Crystal record: TiWZrC2 (R3m)

TiWZrC2 was modelled from TiWMoC2 (R3m; itself made from Ta2VC2 by substitution) by replacing Mo by Zr.

VASP relaxed the cell in r2SCAN, with PBE PAW potentials (C, Ti_sv, Zr_sv, W_sv), a 520 eV cutoff, Gaussian smearing of 0.1 eV. A copy was also relaxed with PBEsol (VASP) and the machine-learned potential PET-OMat-S.

Computing times, on virtual CPUs of a shared Intel Xeon server
Method | k-points | One run
r2SCAN (VASP) | 14×14×14 | 4.4 min on 2 CPUs
PBEsol (VASP) | 14×14×14 | 4 min on 1 CPU
SCAN (VASP) | 14×14×14 | 8.5 min on 1 CPU
PET-OMat-S | n/a | under 1 s on 1 CPU
One run is the wall time to compute the 5-atom cell from scratch, at fixed geometry with those k-points, plus any analysis of its bands, orbitals and charges, which differs between methods.

The formation energy's elemental references include diamond-cubic C. The density of states is a broadened average over interpolated bands, and can be 20% or more from the value at the Fermi level itself.

The crystal is trigonal, R3m (No. 160, hexagonal axes), with a = 3.136 Å, c = 22.589 Å. Its sites are C 3a (0, 0, 0.3978), 3a (0, 0, 0.6020); Ti 3a (0, 0, 0.2193); Zr 3a (0, 0, 0.0002); W 3a (0, 0, 0.7807).

At 0 K, PET-OMat-S finds no imaginary vibration in a supercell of 80 atoms.

Method | Formation energy (eV/atom) | Volume per atom (Å³) | Bulk modulus (GPa) | Density of states at E_F (states/eV per atom)
r2SCAN | −0.685 | 12.83 | n/a | 0.30
PBEsol | −0.612 | 12.56 | n/a | 0.32
PET-OMat-S | −0.596 | 12.89 | 209 | n/a

It has no band gap in r2SCAN.